Computed properties of Ti2ZrMo2 (R-3m)

Ti2ZrMo2 was derived from Ti2TaMo2 (R-3m) by replacing Ta by Zr.

Method
We optimised the atoms and lattice with plane-wave r2SCAN in our DFT code, keeping the symmetry. For comparison we relaxed it with PBEsol (our DFT code).

Computing times, on virtual CPUs of a shared AMD EPYC server
Method | k-points | One run
r2SCAN (our DFT code) | 9×9×9 | 32 s on 1 CPU
PBEsol (our DFT code) | 9×9×9 | 21 s on 1 CPU
MS0 (VASP) | 9×9×9 | not given
r2SCAN+SOC (our DFT code) | 9×9×9 | 84 s on 1 CPU
HSE06 (our DFT code) | 7×7×7 | 53 s on 4 CPUs
One run is the wall time to compute the 5-atom cell from scratch, at fixed geometry with those k-points, plus any analysis of its bands, orbitals and charges, which differs between methods.

The plasma energy is the unscreened one, from the bands' slopes on the Fermi surface, which was sampled on a fine grid of its own, and not on the k-mesh. It is not the plasmon's energy, which is shifted by transitions between bands. Among metals that have been measured, Drude fits to optical data mostly come within 10% of such values for simple and noble metals. They are up to about 40% lower for transition metals and their compounds, and lower still for strongly correlated ones. The mean over directions is a root mean square. The resistivity is only the part that phonons cause in a perfect, ordered crystal, by the Boltzmann equation with harmonic phonons and no thermal expansion. In tests, half of 74 compounds measured 1.1 to 2 times r2SCAN's value, or 1.2 to 2.1 times PBEsol's, in part from their defects. A quarter measured more, carbides often several times as much, and a few about a third less than was computed. With a mean free path under about 3 nm a real metal's resistivity begins to saturate. That is left out, and may be why PBEsol puts titanium's and vanadium's about 25% high. Vanadium's is 60% high in r2SCAN, which makes its coupling too strong. The mean over directions is the inverse of the mean conductivity, and is near a polycrystal's value.

Structure
{"space_group": "R-3m (No. 166, hexagonal axes)", "abc_angstrom": [4.588, 4.588, 14.332], "angles": [90, 90, 120], "sites": [["Ti", "6c", 0, 0, 0.2116], ["Mo", "6c", 0, 0, 0.4118], ["Zr", "3a", 0, 0, 0]]}

Stability
At 0 K, r2SCAN finds no imaginary vibration in a supercell of 320 atoms.

Properties
Property | Method and value
Formation energy (eV/atom) | r2SCAN gives −0.061, PBEsol gives −0.068
Volume per atom (Å³) | r2SCAN gives 17.42, PBEsol gives 16.85
Resistivity from phonons at 300 K (mean over directions), in μΩ cm | r2SCAN gives 62.8, PBEsol gives 54.8
Drude plasma energy (mean over directions), in eV | r2SCAN gives 3.89, PBEsol gives 4.34

It has no band gap in r2SCAN, and the states at the Fermi level are mainly Ti d and Mo d. It has none in HSE06 either.